Relaxed structures from a DFT study of interstitial As in MoS2 (R3m)

They can include metastable forms and reference structures, such as a clean host or a free molecule. Learned potentials proposed many of the starting structures, and made any amorphous part.

A periodic cell (AsMo16S32, charge +1), relaxed in r2SCAN+rVV10:
49
Lattice="6.3508 -3.6667 -6.1949 0 7.3333 -6.1949 6.3508 3.6667 6.1949" pbc="T T T"
As 5.687 2.222 -9.115
S 6.334 -1.777 -7.766
S 9.47 3.651 -7.77
S 7.923 0.922 -7.688
S 3.207 3.654 -7.709
S 4.752 6.405 -7.732
S 6.348 3.769 -7.595
Mo 7.93 -0.912 -6.172
Mo 9.511 1.84 -6.174
Mo 6.348 1.839 -6.09
Mo 3.126 1.86 -6.112
Mo 4.719 4.611 -6.11
Mo 7.975 4.629 -6.123
S 11.076 6.439 -4.911
S 1.579 6.444 -4.704
S 6.358 -1.881 -4.632
S 4.732 0.896 -4.568
S 7.95 0.909 -4.587
S 3.116 3.702 -4.576
S 6.357 3.706 -4.563
S 9.578 3.682 -4.632
S 4.733 6.472 -4.602
S 7.937 6.474 -4.618
S 7.883 -0.919 -1.562
S 3.153 1.856 -1.56
S 9.504 1.882 -1.57
S 4.727 4.589 -1.564
S 6.365 7.315 -1.619
S 6.334 1.844 -1.54
S 7.94 4.601 -1.533
S 11.025 4.548 -1.406
Mo 9.447 0.043 -0.072
Mo 4.751 8.219 -0.106
Mo 3.178 0.014 -0.027
Mo 6.325 0.009 0.013
Mo 4.74 2.764 -0.002
Mo 7.927 2.766 0.013
Mo 6.329 5.498 -0.031
Mo 7.921 8.256 -0.021
Mo 11.088 2.699 0.067
S 6.322 7.333 1.493
S 3.168 1.833 1.558
S 9.478 1.809 1.571
S 6.324 1.851 1.558
S 4.757 4.592 1.553
S 7.871 4.587 1.588
S 4.729 2.772 4.549
S 7.966 2.748 4.58
Mo 6.377 3.693 6.088

A periodic cell (AsMo16S32, charge +3), relaxed in HSE06:
49
Lattice="6.3508 -3.6667 -6.1949 0 7.3333 -6.1949 6.3508 3.6667 6.1949" pbc="T T T"
Mo 6.352 3.64 -12.355
As 4.757 4.567 -9.06
S 6.355 -1.85 -7.685
S 4.76 0.87 -7.689
S 7.941 0.89 -7.679
S 6.413 3.604 -7.651
S 9.528 3.643 -7.685
S 1.566 6.405 -7.691
S 7.954 6.404 -7.69
S 11.11 6.384 -7.689
Mo 4.761 -0.936 -6.156
Mo 7.96 -0.929 -6.15
Mo 11.111 4.532 -6.154
Mo 9.52 7.306 -6.16
Mo 3.184 1.775 -6.136
Mo 6.336 1.775 -6.135
Mo 9.518 1.815 -6.14
Mo 1.558 4.585 -6.136
Mo 4.76 4.562 -6.117
Mo 7.961 4.585 -6.136
Mo 3.139 7.316 -6.135
Mo 6.382 7.316 -6.135
S 6.373 -1.846 -4.632
S 4.76 0.882 -4.591
S 7.943 0.892 -4.602
S 3.163 3.64 -4.609
S 6.356 3.641 -4.609
S 9.53 3.64 -4.601
S 1.574 6.398 -4.591
S 4.76 6.403 -4.607
S 7.946 6.398 -4.591
S 11.112 6.365 -4.638
S 4.759 -0.856 -1.46
S 3.172 1.821 -1.486
S 6.348 1.821 -1.486
S 9.515 1.816 -1.489
S 4.759 4.562 -1.48
S 7.929 4.555 -1.485
S 6.341 7.309 -1.491
S 9.455 7.27 -1.458
Mo 7.912 2.736 0.045
Mo 4.761 2.723 0.055
Mo 6.354 5.481 0.054
S 3.177 1.816 1.595
S 6.343 1.816 1.595
S 9.501 1.82 1.564
S 4.76 4.563 1.588
S 7.927 4.559 1.593
S 6.341 7.306 1.594

A periodic cell (AsMo16S32, charge +2, net moment 1 μB), relaxed in HSE06:
49
Lattice="6.3508 -3.6667 -6.1949 0 7.3333 -6.1949 6.3508 3.6667 6.1949" pbc="T T T"
Mo 6.354 3.647 -12.366
As 4.753 4.651 -9.06
S 6.358 -1.846 -7.709
S 4.76 0.901 -7.669
S 7.946 0.904 -7.687
S 9.527 3.647 -7.674
S 1.576 6.386 -7.688
S 7.943 6.385 -7.687
S 11.11 6.386 -7.693
S 6.422 3.576 -7.625
S 4.76 6.453 -7.63
Mo 4.761 -0.932 -6.179
Mo 9.518 7.314 -6.172
Mo 3.156 1.773 -6.106
Mo 6.366 1.773 -6.105
Mo 9.522 1.814 -6.136
Mo 4.761 4.538 -6.105
Mo 11.111 4.545 -6.146
Mo 1.564 4.573 -6.12
Mo 7.958 4.572 -6.118
Mo 3.139 7.314 -6.136
Mo 6.382 7.314 -6.136
S 6.384 -1.827 -4.669
S 4.76 0.862 -4.585
S 7.962 0.872 -4.593
S 3.159 3.632 -4.583
S 6.361 3.632 -4.581
S 9.536 3.64 -4.591
S 1.57 6.407 -4.593
S 4.76 6.399 -4.606
S 7.951 6.408 -4.593
S 11.11 6.393 -4.64
S 3.178 1.808 -1.504
S 6.34 1.808 -1.504
S 9.512 1.82 -1.515
S 4.759 4.568 -1.481
S 7.925 4.57 -1.493
S 6.342 7.314 -1.479
S 9.449 7.243 -1.431
Mo 1.617 2.74 0.016
Mo 4.76 2.718 0.039
Mo 7.903 2.74 0.014
Mo 6.35 5.48 0.057
S 9.487 1.841 1.524
S 3.175 1.82 1.581
S 6.345 1.82 1.581
S 7.909 4.538 1.6
S 4.761 4.551 1.584
S 6.336 7.307 1.603

A periodic cell (AsMo16S32, charge +1), relaxed in HSE06:
49
Lattice="6.3508 -3.6667 -6.1949 0 7.3333 -6.1949 6.3508 3.6667 6.1949" pbc="T T T"
S 4.748 0.928 -7.716
S 7.913 0.965 -7.741
S 6.35 3.684 -7.704
S 7.967 6.398 -7.689
S 9.432 3.616 -7.583
S 11.102 6.504 -7.588
Mo 7.86 -0.874 -6.262
Mo 6.335 1.849 -6.177
Mo 1.573 4.59 -6.174
Mo 4.742 4.581 -6.215
Mo 6.383 -3.628 -6.135
Mo 9.498 1.778 -6.124
Mo 7.891 4.603 -6.112
Mo 11.104 4.581 -6.102
Mo 9.482 7.361 -6.117
S 4.734 0.929 -4.654
S 3.166 3.675 -4.657
S 1.632 6.434 -4.652
S 4.735 6.422 -4.708
S 6.347 -1.783 -4.643
S 7.885 0.887 -4.639
S 9.495 3.641 -4.585
S 6.284 3.669 -4.619
S 7.881 6.453 -4.599
S 11.118 6.451 -4.594
As 4.083 8.64 -2.914
S 4.775 -0.937 -1.591
S 6.38 1.826 -1.6
S 3.14 1.853 -1.62
S 4.745 4.643 -1.554
S 7.889 10.068 -1.553
S 9.516 1.821 -1.523
S 12.647 1.829 -1.547
S 7.919 4.61 -1.544
S 6.336 7.34 -1.481
S 9.494 7.341 -1.54
Mo 3.165 -0.028 -0.094
Mo 4.793 2.778 -0.11
Mo 6.334 0.007 -0.017
Mo 7.94 2.764 -0.031
Mo 11.088 2.753 0.01
Mo 6.341 5.508 0.019
Mo 9.504 5.513 -0.001
S 3.151 1.871 1.276
S 6.341 1.863 1.472
S 4.777 4.532 1.541
S 7.931 4.581 1.535
S 9.493 1.888 1.568
S 6.359 7.326 1.585

A periodic cell (AsMo16S32, net moment 1 μB), relaxed in HSE06:
49
Lattice="6.3508 -3.6667 -6.1949 0 7.3333 -6.1949 6.3508 3.6667 6.1949" pbc="T T T"
Mo 6.352 3.672 -12.362
As 6.352 2.327 -8.656
S 6.349 4.405 -8.049
S 6.351 -1.824 -7.667
S 3.169 3.669 -7.724
S 9.533 3.669 -7.724
Mo 6.352 1.665 -6.151
Mo 3.159 1.846 -6.166
Mo 9.544 1.846 -6.167
Mo 1.595 4.598 -6.185
Mo 4.749 4.65 -6.233
Mo 7.952 4.649 -6.235
Mo 11.108 4.598 -6.184
S 6.351 3.628 -4.793
S 3.199 3.698 -4.656
S 9.503 3.698 -4.657
S 1.629 6.433 -4.667
S 11.076 6.434 -4.667
S 6.352 -1.83 -4.639
S 4.72 0.899 -4.604
S 7.983 0.899 -4.604
S 4.775 6.419 -4.635
S 7.928 6.419 -4.636
S 1.592 -0.892 -1.515
S 11.11 -0.892 -1.515
S 4.737 -0.806 -1.525
S 7.965 -0.806 -1.525
S 3.203 1.852 -1.499
S 6.351 1.874 -1.49
S 9.5 1.852 -1.498
S 1.68 4.476 -1.477
S 11.022 4.476 -1.477
S 4.781 4.591 -1.498
S 7.921 4.591 -1.498
S 6.351 7.347 -1.517
Mo 3.193 0.034 0.025
Mo 6.352 0.04 0.036
Mo 9.51 0.034 0.025
Mo 6.352 5.517 0.032
Mo 1.639 2.712 0.075
Mo 11.065 2.712 0.076
Mo 4.772 2.77 0.057
Mo 7.932 2.769 0.058
S 3.214 1.824 1.612
S 9.49 1.823 1.612
S 6.351 1.853 1.593
S 4.771 4.615 1.58
S 7.931 4.614 1.581
S 6.351 7.356 1.55

A periodic cell (AsMo16S32, charge -1), relaxed in HSE06:
49
Lattice="6.3508 -3.6667 -6.1949 0 7.3333 -6.1949 6.3508 3.6667 6.1949" pbc="T T T"
Mo 6.311 3.672 -12.337
S 6.306 3.689 -7.814
S 9.488 3.675 -7.794
S 6.346 -1.835 -7.677
S 1.549 6.391 -7.609
Mo 6.327 1.832 -6.3
Mo 9.467 1.834 -6.257
Mo 4.717 4.607 -6.271
Mo 7.894 4.597 -6.281
Mo 11.075 4.612 -6.26
Mo 7.902 -0.892 -6.124
Mo 3.143 7.336 -6.101
S 4.673 0.98 -4.819
S 3.174 3.573 -4.775
S 6.311 3.666 -4.755
S 7.878 0.987 -4.677
S 9.472 3.686 -4.737
S 4.771 6.387 -4.661
S 7.909 6.427 -4.743
S 11.027 6.415 -4.682
S 6.256 -1.794 -4.634
S 1.538 6.368 -4.598
S 1.94 0.861 -3.147
S 6.197 1.789 -1.653
S 9.59 1.777 -1.703
S 11.179 4.534 -1.708
S 7.872 4.6 -1.746
S 6.312 7.461 -1.654
S 9.474 7.473 -1.677
S 7.886 -0.904 -1.608
S 1.564 4.525 -1.573
S 4.629 4.534 -1.637
S 4.656 -0.862 -1.55
S 3.202 1.89 -1.349
Mo 7.909 2.632 -0.285
Mo 9.593 5.567 -0.306
Mo 6.193 5.585 -0.236
Mo 6.295 0.004 -0.06
Mo 9.502 0.007 -0.09
Mo 11.067 2.762 -0.065
Mo 4.78 2.793 0.045
Mo 7.896 8.22 0.006
As 7.886 4.593 1.103
S 6.434 1.852 1.446
S 9.43 1.863 1.396
S 4.763 4.681 1.464
S 6.273 7.285 1.45
S 3.183 1.879 1.616
S 4.784 2.785 4.625

A periodic cell (AsMo16S32, charge -2, net moment 1 μB), relaxed in HSE06:
49
Lattice="6.3508 -3.6667 -6.1949 0 7.3333 -6.1949 6.3508 3.6667 6.1949" pbc="T T T"
S 6.394 3.595 -7.78
S 8.008 6.333 -7.794
S 7.994 0.907 -7.624
S 9.528 3.582 -7.582
Mo 4.745 4.537 -6.354
Mo 6.326 1.791 -6.193
Mo 7.914 4.565 -6.166
Mo 9.521 7.273 -6.195
Mo 12.664 7.288 -6.189
Mo 7.903 -0.957 -6.141
Mo 11.093 4.555 -6.069
Mo 9.422 1.856 -5.934
S 4.765 6.474 -5.014
S 4.748 0.885 -4.65
S 3.232 3.657 -4.718
S 6.264 3.655 -4.727
S 1.58 6.408 -4.665
S 7.909 6.408 -4.669
S 6.307 -1.888 -4.64
S 11.091 6.427 -4.608
S 7.801 0.843 -4.548
S 9.454 3.74 -4.508
S 4.775 5.457 -3.063
S 4.754 -0.895 -1.66
S 9.437 7.26 -1.574
S 7.833 9.995 -1.581
S 9.497 1.809 -1.502
S 12.689 1.802 -1.508
S 3.16 1.884 -1.52
S 6.341 1.896 -1.538
S 11.092 4.54 -1.532
S 4.747 9.983 -1.495
S 7.838 4.589 -1.419
S 6.31 7.242 -1.376
As 4.738 4.54 -1.201
Mo 3.052 -0.023 -0.115
Mo 6.464 0.016 -0.125
Mo 11.101 2.717 0.01
Mo 9.513 5.455 0.012
Mo 7.921 8.223 0.043
Mo 4.777 2.567 0.148
Mo 7.922 2.723 0.058
Mo 6.408 5.511 0.272
S 9.533 1.779 1.548
S 3.095 1.706 1.581
S 6.412 1.705 1.595
S 4.738 4.478 1.698
S 8.037 4.514 1.662
S 6.375 7.4 1.698

A periodic cell (AsMo16S32, charge -3, net moment 2 μB), relaxed in HSE06:
49
Lattice="6.3508 -3.6667 -6.1949 0 7.3333 -6.1949 6.3508 3.6667 6.1949" pbc="T T T"
As 7.939 5.024 -8.545
S 6.34 -1.833 -7.704
S 6.202 3.476 -7.717
S 1.589 6.405 -7.711
S 4.795 6.362 -7.713
S 11.086 6.364 -7.713
S 7.938 0.909 -7.628
Mo 4.735 -0.892 -6.165
Mo 7.941 -0.946 -6.162
Mo 7.939 4.126 -6.186
Mo 4.731 4.496 -6.174
Mo 1.589 4.569 -6.168
Mo 3.195 7.317 -6.191
Mo 12.686 7.318 -6.19
Mo 3.169 1.821 -6.136
Mo 6.218 1.756 -6.114
S 7.94 6.259 -4.973
S 6.313 -1.848 -4.671
S 7.94 0.905 -4.661
S 1.59 6.419 -4.659
S 4.822 6.408 -4.691
S 11.057 6.409 -4.691
S 4.698 0.864 -4.555
S 6.273 3.587 -4.593
S 9.606 3.588 -4.595
S 3.152 3.662 -4.605
S 7.937 -0.22 -1.824
S 6.325 1.976 -1.554
S 9.554 1.976 -1.554
S 3.188 1.834 -1.51
S 4.816 4.565 -1.519
S 7.94 4.615 -1.49
S 11.063 4.564 -1.518
S 3.326 7.142 -1.522
S 6.389 7.298 -1.515
S 9.49 7.297 -1.514
Mo 6.331 0.161 -0.055
Mo 9.548 0.16 -0.056
Mo 4.794 2.776 0.03
Mo 7.94 2.793 0.031
Mo 4.799 8.165 0.02
Mo 3.309 5.423 0.08
Mo 6.361 5.489 0.058
S 3.218 1.818 1.523
S 6.372 1.855 1.58
S 9.507 1.854 1.58
S 4.83 4.533 1.639
S 7.94 4.587 1.593
S 6.376 7.33 1.589

A periodic cell (AsMo16S32, charge +1, net moment 2 μB), relaxed in HSE06:
49
Lattice="6.3508 -3.6667 -6.1949 0 7.3333 -6.1949 6.3508 3.6667 6.1949" pbc="T T T"
S 7.9 0.944 -7.738
S 6.323 3.676 -7.733
S 7.919 6.422 -7.724
S 9.415 3.641 -7.649
Mo 6.338 -3.63 -6.16
Mo 7.883 -0.889 -6.23
Mo 9.478 1.821 -6.15
Mo 6.322 1.852 -6.187
Mo 4.73 4.572 -6.221
Mo 1.59 4.603 -6.146
Mo 7.872 4.605 -6.148
Mo 11.083 4.598 -6.135
S 4.733 0.93 -4.655
S 4.731 6.41 -4.73
S 6.323 -1.789 -4.648
S 7.883 0.91 -4.639
S 3.17 3.674 -4.635
S 6.293 3.674 -4.638
S 9.478 3.675 -4.617
S 1.588 6.458 -4.639
S 7.875 6.458 -4.641
S 11.082 6.456 -4.625
As 4.732 8.254 -2.94
S 4.73 -0.92 -1.575
S 3.131 1.863 -1.577
S 6.333 1.864 -1.576
S 11.082 -0.821 -1.468
S 9.504 1.852 -1.547
S 12.66 1.852 -1.548
S 4.732 4.63 -1.523
S 7.912 4.612 -1.541
S 11.081 4.606 -1.529
S 6.398 7.307 -1.453
S 9.488 7.342 -1.536
S 7.893 10.087 -1.526
Mo 3.143 0.019 -0.044
Mo 6.32 0.02 -0.045
Mo 9.475 0.037 0.034
Mo 4.732 2.771 -0.046
Mo 7.932 2.779 -0.033
Mo 11.083 2.766 -0.001
Mo 6.337 5.488 0.047
Mo 9.493 5.519 0.01
S 3.123 1.872 1.472
S 6.34 1.873 1.473
S 9.492 1.877 1.547
S 4.73 4.566 1.559
S 7.931 4.577 1.558
S 6.335 7.342 1.58

A periodic cell (AsMo16S32, charge +3), relaxed in DD-RSH-CAM:
49
Lattice="6.3508 -3.6667 -6.1949 0 7.3333 -6.1949 6.3508 3.6667 6.1949" pbc="T T T"
Mo 6.352 3.64 -12.356
As 4.757 4.567 -9.06
S 6.355 -1.85 -7.685
S 4.76 0.869 -7.689
S 7.941 0.89 -7.679
S 9.528 3.643 -7.685
S 1.565 6.405 -7.691
S 7.954 6.405 -7.69
S 11.11 6.384 -7.689
S 6.415 3.603 -7.648
Mo 4.761 -0.937 -6.156
Mo 9.52 7.306 -6.16
Mo 3.185 1.774 -6.136
Mo 6.336 1.774 -6.135
Mo 9.518 1.815 -6.14
Mo 1.558 4.586 -6.136
Mo 4.76 4.562 -6.117
Mo 7.962 4.586 -6.135
Mo 3.138 7.317 -6.135
Mo 6.383 7.316 -6.135
S 6.373 -1.845 -4.633
S 4.76 0.882 -4.59
S 7.944 0.892 -4.602
S 3.163 3.639 -4.61
S 6.356 3.64 -4.61
S 9.53 3.64 -4.601
S 1.574 6.398 -4.591
S 4.76 6.403 -4.607
S 7.946 6.398 -4.591
S 11.112 6.364 -4.64
S 4.759 -0.853 -1.457
S 3.172 1.821 -1.486
S 6.347 1.821 -1.486
S 9.516 1.816 -1.489
S 4.759 4.562 -1.48
S 7.929 4.555 -1.485
S 6.341 7.309 -1.491
S 9.453 7.269 -1.455
Mo 1.61 2.737 0.044
Mo 7.911 2.736 0.044
Mo 4.76 8.199 0.039
Mo 4.761 2.724 0.055
Mo 6.354 5.481 0.054
S 3.177 1.816 1.595
S 6.343 1.816 1.595
S 9.5 1.82 1.562
S 4.76 4.563 1.588
S 7.927 4.558 1.592
S 6.341 7.306 1.594

A periodic cell (AsMo16S32, charge +2, net moment 1 μB), relaxed in DD-RSH-CAM:
49
Lattice="6.3508 -3.6667 -6.1949 0 7.3333 -6.1949 6.3508 3.6667 6.1949" pbc="T T T"
Mo 6.354 3.648 -12.367
As 4.753 4.649 -9.06
S 6.358 -1.846 -7.709
S 4.76 0.901 -7.668
S 7.946 0.903 -7.687
S 9.527 3.647 -7.674
S 1.576 6.386 -7.689
S 7.944 6.386 -7.688
S 11.11 6.386 -7.694
S 6.423 3.577 -7.624
S 4.76 6.454 -7.628
Mo 4.761 -0.932 -6.179
Mo 9.518 7.314 -6.172
Mo 3.155 1.772 -6.106
Mo 6.366 1.773 -6.105
Mo 9.522 1.814 -6.136
Mo 4.761 4.538 -6.104
Mo 11.111 4.544 -6.147
Mo 1.563 4.574 -6.12
Mo 7.958 4.573 -6.118
Mo 3.137 7.314 -6.135
Mo 6.383 7.314 -6.135
S 6.383 -1.827 -4.669
S 4.76 0.863 -4.585
S 7.962 0.871 -4.593
S 3.159 3.632 -4.583
S 6.361 3.633 -4.582
S 9.536 3.64 -4.591
S 1.569 6.407 -4.593
S 4.76 6.4 -4.606
S 7.951 6.407 -4.592
S 11.11 6.392 -4.642
S 3.178 1.808 -1.503
S 6.341 1.808 -1.504
S 9.513 1.82 -1.515
S 4.759 4.568 -1.481
S 7.924 4.57 -1.493
S 6.342 7.314 -1.479
S 9.448 7.243 -1.43
Mo 1.617 2.74 0.016
Mo 4.76 2.718 0.039
Mo 7.904 2.74 0.014
Mo 6.35 5.48 0.057
S 9.488 1.84 1.524
S 3.175 1.82 1.581
S 6.345 1.821 1.581
S 7.909 4.538 1.601
S 4.761 4.552 1.584
S 6.336 7.306 1.603

A periodic cell (AsMo16S32, charge +1), relaxed in DD-RSH-CAM:
49
Lattice="6.3508 -3.6667 -6.1949 0 7.3333 -6.1949 6.3508 3.6667 6.1949" pbc="T T T"
S 4.748 0.928 -7.715
S 7.913 0.965 -7.741
S 6.35 3.684 -7.704
S 7.968 6.398 -7.689
S 9.43 3.617 -7.582
S 11.101 6.505 -7.586
Mo 7.86 -0.874 -6.262
Mo 6.335 1.849 -6.177
Mo 1.573 4.59 -6.174
Mo 4.742 4.581 -6.216
Mo 6.385 -3.627 -6.134
Mo 9.497 1.777 -6.123
Mo 7.889 4.605 -6.111
Mo 11.104 4.581 -6.102
Mo 9.481 7.362 -6.116
S 4.734 0.929 -4.655
S 3.166 3.675 -4.657
S 1.632 6.433 -4.652
S 4.736 6.421 -4.709
S 6.347 -1.783 -4.642
S 7.884 0.887 -4.638
S 9.494 3.642 -4.585
S 6.283 3.669 -4.619
S 7.88 6.453 -4.598
S 11.118 6.452 -4.594
As 4.089 8.637 -2.916
S 4.775 -0.937 -1.591
S 6.38 1.826 -1.6
S 3.14 1.853 -1.62
S 4.745 4.643 -1.554
S 7.889 10.068 -1.553
S 9.516 1.821 -1.524
S 12.647 1.829 -1.546
S 7.919 4.61 -1.544
S 6.336 7.339 -1.48
S 9.493 7.341 -1.541
Mo 3.165 -0.028 -0.094
Mo 4.793 2.779 -0.11
Mo 6.334 0.007 -0.018
Mo 7.94 2.764 -0.032
Mo 11.087 2.753 0.01
Mo 6.342 5.508 0.019
Mo 9.503 5.513 -0.001
S 3.152 1.87 1.274
S 6.341 1.863 1.471
S 4.778 4.533 1.541
S 7.931 4.581 1.535
S 9.493 1.889 1.568
S 6.359 7.326 1.584

A periodic cell (AsMo16S32, net moment 1 μB), relaxed in DD-RSH-CAM:
49
Lattice="6.3508 -3.6667 -6.1949 0 7.3333 -6.1949 6.3508 3.6667 6.1949" pbc="T T T"
Mo 6.352 3.673 -12.363
As 6.352 2.325 -8.66
S 6.349 4.409 -8.052
S 6.351 -1.824 -7.666
S 3.169 3.669 -7.723
S 9.533 3.669 -7.723
Mo 3.16 1.847 -6.166
Mo 9.543 1.847 -6.166
Mo 1.595 4.598 -6.185
Mo 4.749 4.65 -6.233
Mo 7.952 4.649 -6.234
Mo 11.108 4.598 -6.184
Mo 6.352 1.665 -6.148
S 6.351 3.628 -4.794
S 3.199 3.698 -4.656
S 9.503 3.698 -4.656
S 1.628 6.433 -4.667
S 11.076 6.433 -4.667
S 6.352 -1.83 -4.64
S 4.72 0.898 -4.603
S 7.983 0.898 -4.603
S 4.775 6.419 -4.635
S 7.927 6.419 -4.635
S 1.592 -0.892 -1.516
S 11.11 -0.892 -1.515
S 4.737 -0.806 -1.525
S 7.965 -0.806 -1.525
S 3.203 1.852 -1.499
S 6.351 1.873 -1.489
S 9.5 1.851 -1.498
S 1.68 4.477 -1.477
S 11.022 4.477 -1.477
S 4.781 4.591 -1.498
S 7.921 4.591 -1.497
S 6.351 7.347 -1.517
Mo 3.193 0.033 0.025
Mo 6.352 0.039 0.036
Mo 9.51 0.033 0.026
Mo 6.352 5.517 0.031
Mo 1.64 2.711 0.075
Mo 11.064 2.711 0.076
Mo 4.771 2.77 0.058
Mo 7.932 2.769 0.058
S 6.352 7.355 1.549
S 3.214 1.823 1.612
S 9.489 1.823 1.613
S 6.352 1.853 1.592
S 4.771 4.615 1.58
S 7.932 4.614 1.58

A periodic cell (AsMo16S32, charge -1), relaxed in DD-RSH-CAM:
49
Lattice="6.3508 -3.6667 -6.1949 0 7.3333 -6.1949 6.3508 3.6667 6.1949" pbc="T T T"
Mo 6.311 3.672 -12.335
S 6.306 3.689 -7.814
S 9.487 3.675 -7.793
S 6.348 -1.835 -7.676
S 1.549 6.393 -7.607
Mo 6.327 1.832 -6.301
Mo 9.467 1.835 -6.257
Mo 4.717 4.606 -6.271
Mo 7.894 4.597 -6.282
Mo 11.075 4.612 -6.26
Mo 7.902 -0.892 -6.122
Mo 3.144 7.336 -6.098
S 4.673 0.98 -4.821
S 3.173 3.572 -4.776
S 6.311 3.666 -4.755
S 7.878 0.988 -4.677
S 9.471 3.686 -4.738
S 4.771 6.387 -4.661
S 7.909 6.427 -4.743
S 11.026 6.415 -4.682
S 6.255 -1.794 -4.633
S 1.537 6.367 -4.596
S 1.943 0.861 -3.142
S 6.196 1.788 -1.654
S 9.591 1.777 -1.704
S 11.181 4.533 -1.71
S 7.872 4.6 -1.746
S 6.313 7.463 -1.655
S 9.473 7.475 -1.678
S 7.886 -0.904 -1.608
S 1.564 4.525 -1.573
S 4.628 4.533 -1.638
S 4.655 -0.862 -1.548
S 3.201 1.889 -1.345
Mo 7.909 2.629 -0.289
Mo 9.596 5.569 -0.31
Mo 6.19 5.586 -0.239
Mo 6.296 0.004 -0.06
Mo 9.502 0.007 -0.09
Mo 11.067 2.761 -0.065
Mo 4.78 2.793 0.046
Mo 7.896 8.221 0.007
As 7.887 4.593 1.102
S 6.435 1.851 1.445
S 9.429 1.863 1.394
S 6.273 7.285 1.449
S 4.763 4.681 1.463
S 3.183 1.879 1.618
S 4.784 2.786 4.626

A periodic cell (AsMo16S32, charge -2, net moment 1 μB), relaxed in DD-RSH-CAM:
49
Lattice="6.3508 -3.6667 -6.1949 0 7.3333 -6.1949 6.3508 3.6667 6.1949" pbc="T T T"
S 6.395 3.593 -7.781
S 8.011 6.33 -7.797
S 6.339 -1.864 -7.702
S 7.996 0.908 -7.621
S 9.529 3.579 -7.581
Mo 4.746 4.537 -6.357
Mo 6.326 1.789 -6.192
Mo 7.915 4.563 -6.166
Mo 9.522 7.274 -6.196
Mo 12.664 7.286 -6.19
Mo 7.905 -0.958 -6.139
Mo 11.093 4.555 -6.07
Mo 9.423 1.854 -5.931
S 4.762 6.475 -5.02
S 3.233 3.66 -4.719
S 6.263 3.656 -4.728
S 1.578 6.408 -4.664
S 7.912 6.407 -4.669
S 6.306 -1.889 -4.641
S 4.749 0.885 -4.649
S 11.091 6.427 -4.608
S 7.801 0.842 -4.546
S 9.455 3.74 -4.506
S 4.774 5.463 -3.071
S 4.752 -0.892 -1.661
S 9.437 7.259 -1.575
S 7.831 9.994 -1.586
S 9.497 1.809 -1.503
S 3.16 1.886 -1.522
S 6.339 1.897 -1.535
S 11.092 4.54 -1.532
S 4.747 9.982 -1.496
S 7.839 4.588 -1.416
S 6.311 7.241 -1.375
As 4.742 4.543 -1.203
Mo 3.043 -0.02 -0.116
Mo 6.469 0.01 -0.125
Mo 11.1 2.717 0.01
Mo 9.515 5.456 0.013
Mo 7.921 8.224 0.042
Mo 4.768 2.569 0.15
Mo 7.925 2.721 0.06
Mo 6.411 5.513 0.275
S 9.534 1.778 1.549
S 3.094 1.706 1.585
S 6.409 1.705 1.595
S 4.739 4.48 1.7
S 8.039 4.512 1.663
S 6.376 7.402 1.699

A periodic cell (AsMo16S32, charge -3, net moment 2 μB), relaxed in DD-RSH-CAM:
49
Lattice="6.3508 -3.6667 -6.1949 0 7.3333 -6.1949 6.3508 3.6667 6.1949" pbc="T T T"
As 7.936 5.033 -8.578
S 6.338 -1.833 -7.71
S 6.214 3.483 -7.707
S 1.589 6.399 -7.714
S 4.792 6.362 -7.714
S 11.09 6.366 -7.715
S 7.938 0.909 -7.633
Mo 4.741 -0.889 -6.167
Mo 7.938 4.147 -6.173
Mo 4.738 4.505 -6.171
Mo 1.589 4.566 -6.17
Mo 3.192 7.321 -6.195
Mo 12.69 7.321 -6.194
Mo 3.18 1.822 -6.134
Mo 6.226 1.751 -6.111
S 7.939 6.267 -4.959
S 6.315 -1.847 -4.677
S 7.941 0.898 -4.66
S 1.59 6.416 -4.664
S 4.81 6.407 -4.686
S 11.071 6.408 -4.686
S 4.704 0.864 -4.551
S 6.276 3.586 -4.59
S 9.604 3.588 -4.593
S 3.155 3.663 -4.607
S 7.937 -0.214 -1.832
S 3.191 1.833 -1.517
S 6.326 1.966 -1.547
S 9.553 1.965 -1.546
S 4.81 4.567 -1.521
S 7.94 4.615 -1.482
S 11.069 4.566 -1.52
S 3.312 7.151 -1.513
S 6.384 7.299 -1.511
S 9.495 7.297 -1.511
Mo 9.553 0.143 -0.051
Mo 6.327 0.146 -0.049
Mo 1.59 2.718 0.024
Mo 4.787 2.779 0.027
Mo 7.939 2.785 0.034
Mo 4.792 8.175 0.021
Mo 3.302 5.419 0.082
Mo 6.349 5.49 0.059
S 3.216 1.818 1.518
S 6.369 1.85 1.576
S 9.51 1.847 1.575
S 4.825 4.533 1.641
S 7.939 4.589 1.591
S 6.372 7.331 1.585

A periodic cell (AsMo16S32, charge +1, net moment 2 μB), relaxed in DD-RSH-CAM:
49
Lattice="6.3508 -3.6667 -6.1949 0 7.3333 -6.1949 6.3508 3.6667 6.1949" pbc="T T T"
S 7.9 0.945 -7.737
S 6.323 3.676 -7.732
S 7.919 6.422 -7.723
S 9.415 3.641 -7.649
Mo 6.338 -3.63 -6.16
Mo 7.883 -0.889 -6.23
Mo 9.478 1.821 -6.15
Mo 6.322 1.852 -6.187
Mo 4.73 4.572 -6.221
Mo 1.59 4.603 -6.146
Mo 7.872 4.605 -6.148
Mo 11.083 4.598 -6.135
S 4.733 0.93 -4.656
S 4.731 6.41 -4.731
S 6.324 -1.789 -4.648
S 7.883 0.91 -4.64
S 3.17 3.674 -4.636
S 6.293 3.674 -4.638
S 9.478 3.675 -4.618
S 1.588 6.458 -4.64
S 7.875 6.458 -4.641
S 11.082 6.456 -4.626
As 4.732 8.254 -2.94
S 4.73 -0.919 -1.575
S 3.131 1.863 -1.577
S 6.333 1.864 -1.576
S 11.082 -0.821 -1.468
S 9.504 1.852 -1.546
S 12.66 1.852 -1.547
S 4.732 4.63 -1.523
S 7.912 4.612 -1.54
S 11.081 4.606 -1.529
S 6.398 7.307 -1.453
S 9.488 7.342 -1.536
S 7.892 10.087 -1.526
Mo 3.143 0.019 -0.044
Mo 6.32 0.02 -0.045
Mo 9.475 0.037 0.034
Mo 4.732 2.771 -0.046
Mo 7.932 2.779 -0.033
Mo 11.083 2.766 -0.001
Mo 6.337 5.488 0.047
Mo 9.493 5.519 0.01
S 3.123 1.872 1.472
S 6.34 1.873 1.472
S 9.492 1.877 1.546
S 4.73 4.566 1.559
S 7.931 4.577 1.558
S 6.335 7.342 1.58
